Relaxed structures: NaNbOH3

In NaNbOH3, every Nb atom was replaced by V, Ta or W. Each began in the structure of NaNbOH3, and the atoms and the lattice relaxed within its symmetry.

NaVOH3 (P-1), held on the lattice of NaNbOH3, spin-polarized, relaxed in PBE:
{"group": "P-1", "cell": {"a": 4.869, "b": 5.147, "c": 5.886, "alpha": 78.73, "beta": 88.79, "gamma": 81.88}, "sites": [["H", "2i", 0.0667, 0.9055, 0.3033], ["H", "2i", 0.2494, 0.7773, 0.8792], ["H", "2i", 0.435, 0.4485, 0.3039], ["Na", "1f", 0.5, 0, 0.5], ["Na", "1g", 0, 0.5, 0.5], ["O", "2i", 0.2499, 0.2543, 0.9801], ["V", "1a", 0, 0, 0], ["V", "1e", 0.5, 0.5, 0]]}
